Relaxed structures from a DFT study of Ti on Si's site in Si3N4 (P31c)

They can include metastable forms and reference structures, such as a clean host or a free molecule. Learned potentials proposed many of the starting structures, and made any amorphous part.

A periodic cell (N48Si35Ti, charge +1, net moment 1 μB), relaxed in DD-RSH-CAM:
84
Lattice="3.8763 -6.7139 5.6197 -7.7525 0 5.6197 -3.8763 -6.7139 -5.6197" pbc="T T T"
N -3.869 -6.732 -3.825
N -2.664 -8.9 -2.595
N -6.358 -6.677 -2.581
N -2.575 -4.594 -2.591
N -1.685 -11.243 -1.414
N -5.043 -9.351 -1.289
N -8.801 -6.387 -1.253
N -1.006 -6.382 -1.278
N -1.151 -2.62 -1.268
Si -3.565 -8.487 -1.185
N -3.878 -6.703 -1.232
Si -5.579 -6.098 -1.16
Si -2.492 -5.542 -1.165
N -5.606 -4.385 -1.228
Ti -1.261 -10.055 -0.031
Si -6.186 -9.604 0.001
Si -7.992 -7.27 0.003
Si -0.186 -7.206 0.007
Si -5.231 -3.252 0.025
Si -2.309 -2.867 0.001
N -2.653 -8.782 0.206
N -6.338 -6.755 0.212
N -2.685 -4.559 0.207
N -5.568 -9.029 1.533
N -8.78 -7.012 1.544
N -1.034 -7.014 1.52
N -3.887 -6.699 1.546
N -5.031 -4.078 1.541
N -1.688 -2.32 1.541
Si -2.559 -7.826 1.629
Si -5.516 -7.299 1.636
Si -3.57 -4.994 1.634
Si 0.316 -11.716 1.703
N -1.156 -10.869 1.674
Si -10.279 -7.866 1.665
Si -1.661 -0.595 1.67
N -3.888 -11.185 2.523
N -7.734 -4.467 2.505
N -0.014 -4.509 2.482
Si -4.131 -12.861 2.823
Si -5.232 -10.152 2.816
Si -0.231 -6.192 2.816
Si -7.955 -6.146 2.806
Si 1.559 -3.883 2.751
Si -6.17 -3.815 2.813
Si -1.349 -3.468 2.798
Si -9.063 -3.417 2.808
Si -2.335 -10.529 2.86
N -6.504 -11.322 3.023
N -2.686 -8.835 3.017
N 1.387 -6.78 3.019
N -6.314 -6.672 3.019
N -2.625 -4.621 3.012
N -6.559 -2.136 3.029
N -5.01 -9.348 4.348
N -5.55 -4.386 4.331
N -3.873 -6.708 4.426
N -1.028 -6.411 4.352
Si 2.228 -6.223 4.419
Si -5.494 -6.114 4.448
Si -2.555 -5.591 4.448
Si -6.469 -12.3 4.454
Si -3.556 -8.404 4.451
Si -7.426 -1.715 4.467
N -0.005 -8.947 5.331
N -7.644 -8.84 5.262
N -3.873 -2.231 5.316
Si -6.15 -9.579 5.619
Si -0.232 -7.265 5.636
Si -5.211 -3.272 5.608
N -6.68 -11.25 5.82
N -2.618 -8.796 5.837
N 1.428 -6.767 5.845
N -2.681 -4.572 5.826
N -6.484 -2.105 5.846
N -6.305 -6.673 5.852
N -5.53 -9.028 7.139
N -5.032 -4.1 7.119
N -1.036 -7.011 7.165
Si -2.566 -7.826 7.272
Si -5.502 -7.292 7.253
N -3.879 -6.706 7.284
Si -3.564 -5.01 7.256
N -3.879 -6.74 10.131

A periodic cell (N48Si35Ti, charge +1, net moment 1 μB), relaxed in DD-RSH-CAM:
84
Lattice="3.8763 -6.7139 5.6197 -7.7525 0 5.6197 -3.8763 -6.7139 -5.6197" pbc="T T T"
N -3.865 -6.703 -3.987
N -2.689 -8.849 -2.606
N -6.316 -6.663 -2.578
N -2.62 -4.576 -2.606
N -1.82 -11.222 -1.315
N -5.014 -9.363 -1.275
N -1.037 -6.378 -1.281
N -8.75 -6.349 -1.273
N -1.159 -2.597 -1.275
Si -3.559 -8.403 -1.181
N -3.864 -6.701 -1.17
Si -2.558 -5.566 -1.18
N -5.574 -4.397 -1.168
Si -5.493 -6.139 -1.138
Si -6.19 -9.582 -0.004
Si -7.967 -7.246 0.009
Si -0.22 -7.223 -0.016
Si -2.292 -2.886 0.006
Si -5.197 -3.243 0.072
N -6.316 -6.756 0.222
N -2.688 -4.56 0.21
N -2.748 -8.901 0.262
Ti -2.5 -10.782 0.356
N -5.562 -9.019 1.53
N -8.776 -6.998 1.534
N -1.036 -7.044 1.505
N -1.68 -2.286 1.528
Si 0.331 -11.719 1.633
Si -2.558 -7.86 1.64
Si -10.3 -7.825 1.639
Si -3.554 -5.016 1.647
N -5.014 -4.08 1.572
N -1.206 -10.902 1.656
Si -5.496 -7.284 1.653
N -3.864 -6.717 1.655
Si -1.613 -0.556 1.66
N -3.799 -11.152 2.368
N -7.739 -4.462 2.528
N -0.003 -4.487 2.459
Si -4.081 -12.863 2.812
Si -5.21 -10.138 2.789
Si -0.23 -6.174 2.785
Si -7.966 -6.147 2.814
Si -6.17 -3.816 2.832
Si 1.558 -3.815 2.783
Si -9.084 -3.426 2.808
Si -1.335 -3.441 2.792
N -6.454 -11.328 3.001
Si -2.254 -10.508 2.971
N 1.39 -6.775 2.993
N -6.315 -6.657 3.022
N -2.605 -4.604 3.013
N -6.541 -2.129 3.03
N -2.621 -8.833 3.066
N -4.953 -9.389 4.336
N -1.012 -6.379 4.344
Si -6.436 -12.288 4.447
Si 2.246 -6.222 4.368
Si -5.492 -6.113 4.446
Si -2.556 -5.575 4.444
N -5.547 -4.383 4.357
Si -3.533 -8.396 4.473
N -3.866 -6.704 4.46
Si -7.422 -1.704 4.454
N -7.546 -8.794 5.097
N 0.024 -8.921 5.346
N -3.874 -2.215 5.316
Si -6.135 -9.617 5.604
Si -0.24 -7.248 5.63
Si -5.211 -3.259 5.629
N -6.572 -11.27 5.821
N -6.319 -6.708 5.828
N -2.67 -4.557 5.826
N -6.482 -2.094 5.833
N -2.589 -8.786 5.854
N 1.398 -6.604 5.866
N -5.524 -9.038 7.128
Si -5.5 -7.31 7.229
N -1.025 -6.986 7.164
N -5.019 -4.08 7.162
Si -2.557 -7.813 7.282
N -3.878 -6.7 7.268
Si -3.552 -5.003 7.253
N -3.868 -6.718 10.057
